Tetragonal Sr2MnO2F2 from first principles

Sr2MnO2F2 was built from Sr2CuO2F2 (I4/mmm) by replacing Cu by Mn.

How was it computed?
r2SCAN: meta-GGA DFT (our DFT code), gave the structure
PBEsol: plane-wave DFT (our DFT code), relaxed for itself

Computing times, on virtual CPUs of a shared AMD EPYC server
Method | k-points | One run
r2SCAN (our DFT code) | 9×9×9 | 76 s on 1 CPU
PBEsol (our DFT code) | 9×9×9 | 46 s on 1 CPU
r2SCAN (our DFT code, second run) | 9×9×9 | 49 s on 1 CPU
MS-B86bl (VASP) | 9×9×9 | not given
HSE06 (our DFT code) | 7×7×7 | 43 s on 6 CPUs
One run is the wall time to compute the 7-atom cell from scratch, at fixed geometry with those k-points, plus any analysis of its bands, orbitals and charges, which differs between methods.

r2SCAN often misses the gap of magnetic compounds like this one. The formation energy's elemental references include antiferromagnetic fcc Mn. Bulk Sr2MnO2F2 was computed with parallel spins. At its relaxed geometry under PBEsol, the lower of two antiparallel starts ends about 180 meV per magnetic atom lower, so the moment, gap and stability given are not the ground state's. A review of the runs doubts the spin moment per atom and band gap from r2SCAN (our DFT code), r2SCAN (our DFT code, second run), PBEsol (our DFT code) and HSE06 (our DFT code), as the run may have ended in a false, metastable or unconverged electronic or spin state.

Where are the atoms?
The crystal is tetragonal (I4/mmm). Its primitive cell in JSON:
{"lattice_angstrom": [[-3.9127, 0.0, 0.0], [0.0, 3.9127, 0.0], [1.9564, -1.9564, -6.6124]], "species": ["O", "O", "F", "F", "Mn", "Sr", "Sr"], "fractional": [[0.0, 0.5, 0.0], [0.5, 0.0, 0.0], [0.75, 0.25, 0.5], [0.25, 0.75, 0.5], [0.0, 0.0, 0.0], [0.6375, 0.6375, 0.275], [0.3625, 0.3625, 0.725]]}

What is known of its stability?
At 0 K, r2SCAN finds no imaginary vibration at the zone centre.

What does the calculation predict?
Formation energy (eV/atom): r2SCAN gives −3.156, PBEsol gives −2.862
Spin moment per atom (μB): r2SCAN gives 0.45, PBEsol gives 0.47
Volume per atom (Å³): r2SCAN gives 14.46, PBEsol gives 14.22
Bulk modulus (GPa): PBEsol gives 99

It has no band gap in r2SCAN, and the states at the Fermi level are mainly Mn d. The machine-learned potential MACE-MPA-0 disagrees on the bulk modulus, giving 70 GPa. PBEsol+DMFT in the program w2dynamics has no result, as its moments came out too far above those with which the cell was relaxed.